Crystal record: Mo2Ni (I4/mcm)

The starting structure is that of Ta2Si (I4/mcm), with Si replaced by Ni and Ta replaced by Mo.

Method
The geometry is from r2SCAN (VASP, 450 eV cutoff) under symmetry constraints. Single-point runs followed with LDA (VASP). Values from PBEsol (Quantum ESPRESSO) and the machine-learned potential MACE-MPA-0 follow a separate relaxation.

Computing times, on virtual CPUs of a shared Intel Xeon server
Method | k-points | One run
r2SCAN (VASP) | 9×9×9 | not given
r2SCAN (GPAW) | 9×9×9 | 3.6 min on 8 CPUs
PBEsol (Quantum ESPRESSO) | 9×9×9 | not given
LDA (VASP) | 9×9×9 | not given
r2SCAN (VASP, second run) | 9×9×9 | not given
MACE-MPA-0 | n/a | under 1 s on 1 CPU
One run is the wall time to compute the 6-atom cell from scratch, at fixed geometry with those k-points, plus any analysis of its bands, orbitals and charges, which differs between methods.

The properties listed below are for a state with no moment on Ni. The density of states is a broadened average over interpolated bands, and can be 20% or more from the value at the Fermi level itself.

Properties
Property | Method and value
Formation energy (eV/atom) | r2SCAN gives 0.101, PBEsol gives 0.060, MACE-MPA-0 gives 0.059
Volume per atom (Å³) | r2SCAN gives 13.97, PBEsol gives 13.70, MACE-MPA-0 gives 13.88
Bulk modulus (GPa) | MACE-MPA-0 gives 249
Density of states at E_F (states/eV per atom) | r2SCAN gives 0.98, PBEsol gives 1.02, LDA gives 1.06

It has no band gap in r2SCAN, and the states at the Fermi level are mainly Mo d and Ni d.

Stability
At 0 K, MACE-MPA-0 finds no imaginary vibration in a supercell of 48 atoms. In r2SCAN it is unstable against its elements.

Structure
data_Mo2Ni
_symmetry_space_group_name_H-M 'I4/mcm'
_symmetry_Int_Tables_number 140
_cell_length_a 5.922
_cell_length_b 5.922
_cell_length_c 4.781
_cell_angle_alpha 90
_cell_angle_beta 90
_cell_angle_gamma 90
loop_
_atom_site_label
_atom_site_fract_x
_atom_site_fract_y
_atom_site_fract_z
Ni1 0 0 0.25
Mo1 0.3489 0.1511 0